Relaxed structures: W4S5Se3

One point defect at a time was put into W4S5Se3: Se vacancy (site 2 of 3); W vacancy (site 1 of 4). The perfect cell has 24 atoms. Its lattice was held, and the atoms relaxed.

W4S5Se3 (Cm), relaxed in r2SCAN+D3(BJ) (VASP):
{"group": "Cm", "cell": {"a": 25.958, "b": 3.217, "c": 5.566, "beta": 102.02}, "sites": [["S", "2a", 0.0631, 0, 0.3917], ["S", "2a", 0.1854, 0, 0.5108], ["S", "2a", 0.3161, 0, 0.9901], ["S", "2a", 0.4368, 0.5, 0.6069], ["S", "2a", 0.4381, 0, 0.1099], ["Se", "2a", 0.0578, 0.5, 0.8877], ["Se", "2a", 0.1908, 0.5, 0.0162], ["Se", "2a", 0.3096, 0.5, 0.4846], ["W", "2a", 0.1242, 0, 0.7795], ["W", "2a", 0.1243, 0.5, 0.2904], ["W", "2a", 0.3768, 0.5, 0.2133], ["W", "2a", 0.3769, 0, 0.719]]}

W4S5Se3 (Cm), relaxed in PBE+D3(BJ) (GPAW):
{"group": "Cm", "cell": {"a": 25.391, "b": 3.199, "c": 5.534, "beta": 102.2}, "sites": [["S", "2a", 0.0599, 0.5, 0.889], ["S", "2a", 0.0611, 0, 0.3926], ["S", "2a", 0.186, 0.5, 0.0131], ["S", "2a", 0.3126, 0.5, 0.4861], ["S", "2a", 0.4389, 0.5, 0.6091], ["Se", "2a", 0.1927, 0, 0.5183], ["Se", "2a", 0.3069, 0, 0.9807], ["Se", "2a", 0.4445, 0, 0.1133], ["W", "2a", 0.123, 0.5, 0.2823], ["W", "2a", 0.1233, 0, 0.7877], ["W", "2a", 0.3757, 0, 0.7088], ["W", "2a", 0.3757, 0.5, 0.2189]]}

A neutral Se vacancy (site 2 of 3) in W4S5Se3 (Cm), 24-atom cell, relaxed in r2SCAN+D3(BJ) (VASP):
23
Lattice="-1.1398 3.2172 5.4479 1.1398 3.2172 -5.4479 -12.9788 1.6086 0.045" pbc="T T T"
W -2.308 3.147 -4.273
S -10.675 4.823 -3.264
S -4.179 3.249 -2.785
Se -7.51 4.827 -2.608
S -1.175 3.208 -2.133
W -2.869 1.608 -1.574
W -2.888 4.826 -1.513
W -9.565 4.827 -1.123
S -11.273 3.218 -0.555
S -11.277 6.435 -0.55
Se -4.958 4.825 -0.092
Se -4.891 1.608 -0.037
S -8.243 3.217 0.087
S -8.242 6.435 0.086
Se -1.612 1.608 0.607
W -3.447 3.287 1.175
W -10.132 3.218 1.57
W -10.128 6.435 1.57
S -11.815 4.83 2.184
S -5.319 3.185 2.662
Se -8.648 4.825 2.842
S -2.315 3.226 3.315
W -10.705 4.826 4.324

A neutral Se vacancy (site 2 of 3) in W4S5Se3 (Cm), 24-atom cell, relaxed in PBE+D3(BJ) (GPAW):
23
Lattice="-1.1326 3.1994 5.4165 1.1326 3.1994 -5.4165 -12.6952 1.5997 0.0869" pbc="T T T"
W -2.244 3.129 -4.241
S -10.476 4.795 -3.217
S -4.128 3.232 -2.763
Se -7.276 4.8 -2.557
S -1.098 3.192 -2.105
W -2.805 1.6 -1.553
W -2.822 4.799 -1.489
W -9.345 4.8 -1.086
S -11.066 3.2 -0.525
S -11.071 6.399 -0.52
Se -4.912 4.799 -0.086
Se -4.841 1.6 -0.03
S -8.009 3.199 0.124
S -8.006 6.4 0.124
Se -1.527 1.599 0.619
W -3.376 3.27 1.175
W -9.911 3.2 1.594
W -9.907 6.399 1.594
S -11.608 4.803 2.199
S -5.26 3.166 2.653
Se -8.407 4.798 2.862
S -2.23 3.207 3.312
W -10.478 4.798 4.331

A neutral W vacancy (site 1 of 4) in W4S5Se3 (Cm), 24-atom cell, relaxed in r2SCAN+D3(BJ) (VASP):
23
Lattice="-1.1398 3.2172 5.4479 1.1398 3.2172 -5.4479 -12.9788 1.6086 0.045" pbc="T T T"
W -2.311 3.218 -4.203
S -10.469 4.914 -3.406
S -4.196 3.218 -2.734
Se -7.427 4.507 -2.478
S -1.173 3.221 -2.094
W -2.874 1.609 -1.532
W -2.877 4.827 -1.529
W -9.581 4.716 -1.157
S -11.38 3.217 -0.896
S -11.236 6.434 -0.695
Se -4.916 1.61 -0.032
Se -4.917 4.825 -0.029
S -8.298 6.434 -0.018
S -8.551 3.217 0.324
Se -1.604 1.612 0.655
Se -1.6 4.823 0.66
W -3.458 3.217 1.251
W -10.208 6.434 1.502
S -11.608 4.735 2.042
S -5.354 3.218 2.723
Se -8.567 5.143 2.97
S -2.316 3.214 3.356
W -10.721 4.935 4.291

A neutral W vacancy (site 1 of 4) in W4S5Se3 (Cm), 24-atom cell, relaxed in PBE+D3(BJ) (GPAW):
23
Lattice="-1.1326 3.1994 5.4165 1.1326 3.1994 -5.4165 -12.6952 1.5997 0.0869" pbc="T T T"
W -2.248 3.2 -4.164
S -10.266 4.907 -3.374
S -4.143 3.2 -2.705
Se -7.21 4.514 -2.452
S -1.097 3.203 -2.058
W -2.811 1.6 -1.501
W -2.814 4.799 -1.496
W -9.365 4.705 -1.128
S -11.166 3.199 -0.86
S -11.038 6.398 -0.675
Se -4.872 1.602 -0.017
Se -4.873 4.798 -0.013
S -8.062 6.398 0.02
S -8.318 3.199 0.361
Se -1.519 1.604 0.677
Se -1.512 4.795 0.684
W -3.391 3.199 1.261
W -9.983 6.399 1.508
S -11.395 4.687 2.042
S -5.299 3.199 2.724
Se -8.341 5.087 2.965
S -2.233 3.196 3.362
W -10.497 4.893 4.288
